MgSnZnO3 (P3m1)

The starting structure is that of Mg2ZnO3 (P-3m1), with half of the Mg replaced by Sn in one ordered arrangement.

Structure relaxed by PBE in the program GPAW. Relaxed separately: the machine-learned potential MACE-MPA-0.

Computing times, on virtual CPUs of a shared server
Method | k-points | One run
PBE (GPAW) | 13×13×5 | 3.8 min on 2 CPUs
MACE-MPA-0 | n/a | under 1 s on 1 CPU
One run is the wall time to compute the 6-atom cell from scratch, at fixed geometry with those k-points, plus any analysis of its bands, orbitals and charges, which differs between methods.

A machine-learned potential finds that this structure, once disturbed, distorts and gains at least 153 meV per atom.

The crystal is trigonal (P3m1). Its primitive cell in POSCAR format:
MgSnZnO3
1.0
3.1708 0 0
-1.5854 2.746 0
0 0 8.2025
O Mg Zn Sn
3 1 1 1
Direct
0.3333 0.6667 0.1704
0.6667 0.3333 0.8775
0 0 0.4528
0.6667 0.3333 0.3135
0 0 0.0196
0.3333 0.6667 0.6661

Mg has 6 O at 2.16 to 2.17 Å; Zn has 6 O at 2.17 to 2.21 Å; Sn has 6 O at 2.52 to 2.53 Å.

At 0 K, MACE-MPA-0 finds it unstable, with imaginary vibration at the zone centre (down to 86i cm⁻¹).

Method | Band gap (eV) | Formation energy (eV/atom) | Volume per atom (Å³)
PBE | 0.41 | −1.487 | 11.90
MACE-MPA-0 | n/a | −1.654 | 11.91

In PBE the gap is indirect; the valence edge is mainly O p and Sn s; the conduction edge is mainly O p and Sn p.